MgFePdPt (Pmm2)

This crystal was built from MgFePt2 (Pmmm) by making a 2 + 2 superlattice of Pt and Pd (100) planes ({100} on the underlying tetragonal axes), then rearranging the Pd and Pt atoms into a pattern of space group Pmm2.

Method
We optimised the atoms and lattice with plane-wave r2SCAN in VASP, keeping the symmetry. For comparison we relaxed it with PBEsol (VASP).

Computing times, on virtual CPUs of a shared AMD EPYC server
Method | k-points | One run
r2SCAN (VASP) | 9×6×3 | not given
r2SCAN (GPAW) | 9×6×3 | 31 min on 8 CPUs
PBEsol (VASP) | 9×6×3 | not given
TM (VASP) | 9×6×3 | not given
One run is the wall time to compute the 16-atom cell from scratch, at fixed geometry with those k-points, plus any analysis of its bands, orbitals and charges, which differs between methods.

Bulk MgFePdPt (Pmm2 order) was computed with parallel spins. At its relaxed geometry under PBEsol, the lower of two antiparallel starts ends about 65 meV per magnetic atom higher, and no other order was tried. The k-mesh alone can make changes of about 3% in the density of states, so its trend here is hardly resolved.

Structure
The crystal is orthorhombic (Pmm2). Its primitive cell in POSCAR format:
MgFePdPt
1.0
3.5487 0 0
0 5.8191 0
0 0 11.4131
Mg Fe Pd Pt
4 4 4 4
Direct
0 0.0007 0.9996
0 0.9998 0.2496
0 0.9998 0.5002
0 0.0007 0.7503
0 0.4994 0.9975
0 0.4975 0.2464
0 0.4975 0.5035
0 0.4994 0.7523
0.5 0.7454 0.1252
0.5 0.7355 0.3749
0.5 0.7454 0.6247
0.5 0.2564 0.3749
0.5 0.7392 0.8749
0.5 0.2636 0.1254
0.5 0.2636 0.6244
0.5 0.2561 0.8749

Stability
At 0 K, the machine-learned potential PET-OMat-S finds it unstable, with imaginary vibration in a supercell of 64 atoms (down to 28i cm⁻¹). In r2SCAN another ordering, of space group Pmma, lies 5 meV/atom lower.

Properties
Property | Method and value
Formation energy (eV/atom) | r2SCAN gives −0.487, PBEsol gives −0.378
Spin moment per atom (μB) | r2SCAN gives 0.93, PBEsol gives 0.87
Volume per atom (Å³) | r2SCAN gives 14.73, PBEsol gives 14.40

It has no band gap in r2SCAN. The force field EAM has no result, as it relaxes the crystal to another structure.